Tetragonal LuAu2GaS4 from first principles

This crystal was derived from ScAg2GaS4 (I-4) by replacing Sc by Lu, then replacing Ag by Au.

Structure relaxed by HSE06 in our DFT code. Also run on that structure: SCAN (VASP). Relaxed separately: r2SCAN (our DFT code) and the machine-learned potential PET-OMat-S.

Computing times, on virtual CPUs of a shared AMD EPYC server
Method | k-points | One run
HSE06 (our DFT code) | 4×4×4 | 77 s on 2 CPUs
r2SCAN (our DFT code) | 6×6×6 | 70 s on 1 CPU
SCAN (VASP) | 6×6×6 | not given
MVS (VASP) | 6×6×6 | not given
DD-RSH-CAM (VASP) | 4×4×4 | not given
PET-OMat-S | n/a | under 1 s on 1 CPU
One run is the wall time to compute the 8-atom cell from scratch, at fixed geometry with those k-points, plus any analysis of its bands, orbitals and charges, which differs between methods. One run of DD-RSH-CAM (VASP) leaves out the run for its permittivity. Semilocal runs correct the energies, forces and stresses of HSE06 (our DFT code) for a coarse k-mesh, and a single run's time leaves them out.

A machine-learned potential finds that this structure, once disturbed, distorts and gains at least 73 meV per atom. The formation energy's elemental references include the S8 molecule.

{"space_group": "I-4 (No. 82)", "abc_angstrom": [5.655, 5.655, 11.64], "angles": [90, 90, 90], "sites": [["S", "8g", 0.2353, 0.2722, 0.3653], ["Lu", "2b", 0, 0, 0.5], ["Ga", "2c", 0, 0.5, 0.25], ["Au", "2a", 0, 0, 0], ["Au", "2d", 0.5, 0, 0.25]]}

Lu has 4 S at 2.57 Å; Ga has 4 S at 2.29 Å; Au has 4 S at 2.52 to 2.53 Å.

Property | HSE06 | r2SCAN | PET-OMat-S | SCAN
Band gap (eV) | 1.74 | 1.15 | n/a | 0.96
Formation energy (eV/atom) | −0.804 | −0.820 | −0.695 | n/a
Volume per atom (Å³) | 23.26 | 23.01 | 23.57 | n/a
Harmonic-mean electron mass (m_e) | n/a | 0.235 | n/a | n/a
Harmonic-mean hole mass (m_e) | n/a | 1.63 | n/a | n/a
Highest TO phonon at Γ (cm⁻¹) | 348 | 345 | 325 | n/a

In HSE06 the gap is nearly direct.

At 0 K, HSE06 finds it unstable, with imaginary vibration at the zone centre (down to 35i cm⁻¹).